Relaxed structures: KNbCl6

In KNbCl6, one Nb atom in 4 was replaced by Zr, Hf or Ta. All runs used one cell of 32 atoms, in which the atoms and the lattice relaxed.

KNbCl6 (P21), relaxed in PBE+D3(BJ) (VASP):
{"group": "P2_1", "cell": {"a": 6.73, "b": 10.247, "c": 6.73, "beta": 90.02}, "sites": [["Cl", "2a", 0.0491, 0.0138, 0.4379], ["Cl", "2a", 0.0582, 0.5037, 0.0467], ["Cl", "2a", 0.2464, 0.2761, 0.7521], ["Cl", "2a", 0.2481, 0.7403, 0.7488], ["Cl", "2a", 0.4362, 0.5012, 0.4553], ["Cl", "2a", 0.4575, 0.0141, 0.0596], ["K", "2a", 0.2549, 0.7582, 0.2488], ["Nb", "2a", 0.2466, 0.5082, 0.7508]]}

Zr substituting for Nb in KNbCl6 (P21), 1 in 4, relaxed in PBE+D3(BJ) (VASP):
32
Lattice="-6.8591 -0.0004 6.855 6.8571 -0.0036 6.8608 -0.0023 9.9288 -0.0028" pbc="T T T"
K -1.699 2.304 1.72
Cl 1.712 2.393 1.713
Zr 1.707 9.846 1.716
Cl -3.005 4.915 3.163
Cl -0.287 9.733 3.154
Cl 3.154 0.031 3.708
Cl 0.266 4.827 3.846
Cl -1.714 2.5 5.141
Nb -1.715 4.874 5.142
Cl -1.716 7.24 5.143
K 1.727 7.458 5.123
K -5.148 7.462 5.158
Cl -3.696 4.825 6.437
Cl 3.166 4.847 6.435
Cl 0.369 9.921 6.623
Cl -0.425 4.914 7.121
Cl 6.44 4.936 7.128
Cl -3.16 9.737 7.122
Cl 3.652 9.764 7.228
K -1.738 2.303 8.561
Cl 1.71 2.291 8.568
Cl -5.144 7.37 8.568
Cl 1.71 7.471 8.574
Nb 1.707 9.845 8.569
Cl -0.238 9.767 9.908
Cl -3.01 4.937 10.02
Cl 3.05 0.001 10.517
Cl 0.265 4.845 10.711
Cl -1.715 2.521 12
Nb -1.713 4.886 12.001
Cl -1.713 7.261 12
Cl 0.265 0.023 13.439

Hf substituting for Nb in KNbCl6 (P21), 1 in 4, spin-polarized, relaxed in PBE+D3(BJ) (VASP):
32
Lattice="-6.8113 0.0004 6.8075 6.8074 -0.0003 6.8114 -0.0004 10.1017 0.0002" pbc="T T T"
K -1.622 2.331 1.713
Cl 1.702 7.57 1.704
Hf 1.703 10.019 1.703
Cl -2.955 4.972 3.099
Cl -0.023 10.016 3.431
Cl 0.301 4.911 3.854
K 1.71 7.605 5.03
Cl -1.7 2.577 5.111
Cl 5.1 2.614 5.113
Nb -1.705 4.952 5.106
Nb 5.104 4.984 5.109
Cl -1.708 7.322 5.1
K -5.122 7.604 5.184
Cl -3.71 4.911 6.358
Cl 3.098 4.963 6.359
Cl -3.383 10.013 6.784
Cl 0.029 10.004 6.842
Cl 3.372 10.02 6.844
Cl 6.782 10.022 6.789
Cl -0.455 4.985 7.113
Cl 6.357 5.027 7.114
K -1.78 2.333 8.5
Cl 1.7 2.284 8.502
Cl -5.108 2.366 8.509
Cl 1.7 7.652 8.522
Nb 1.7 10.019 8.513
Cl -2.959 5.024 9.91
Cl -3.382 10.024 10.236
Cl 0.029 10.033 10.184
Cl 3.369 10.019 10.185
Cl 0.3 4.952 10.666
Cl -1.703 7.36 11.911

Ta substituting for Nb in KNbCl6 (P21), 1 in 4, relaxed in PBE+D3(BJ) (VASP):
32
Lattice="-6.7392 0.0001 6.7357 6.7367 0.0013 6.7409 0.0009 10.2455 0.001" pbc="T T T"
Cl 1.663 2.291 1.672
Cl 1.675 7.787 1.693
Ta 1.666 10.162 1.681
Cl -0.323 10.113 2.95
Cl -2.943 5.111 3.07
Cl 2.94 10.225 3.67
Cl 0.324 4.985 3.787
Cl -1.674 2.663 5.047
Nb -1.665 5.041 5.058
Cl -1.664 7.42 5.065
K -5.024 7.598 5.05
K 1.71 7.599 5.07
Cl -3.656 4.983 6.335
Cl 3.082 4.977 6.337
Cl -6.341 10.201 6.426
Cl 0.388 10.209 6.433
Cl -0.395 5.09 7.05
Cl 6.343 5.085 7.052
Cl -3.083 10.11 7.144
Cl 3.65 10.103 7.138
Cl 1.662 2.296 8.411
K -1.706 2.481 8.418
K 5.014 2.481 8.417
Cl 1.673 7.783 8.431
Nb 1.664 10.162 8.42
Cl -0.32 10.106 9.698
Cl -2.944 5.106 9.808
Cl 2.948 10.232 10.404
Cl 0.323 4.981 10.525
Cl -1.675 2.659 11.785
Nb -1.666 5.037 11.797
Cl -1.666 7.415 11.804
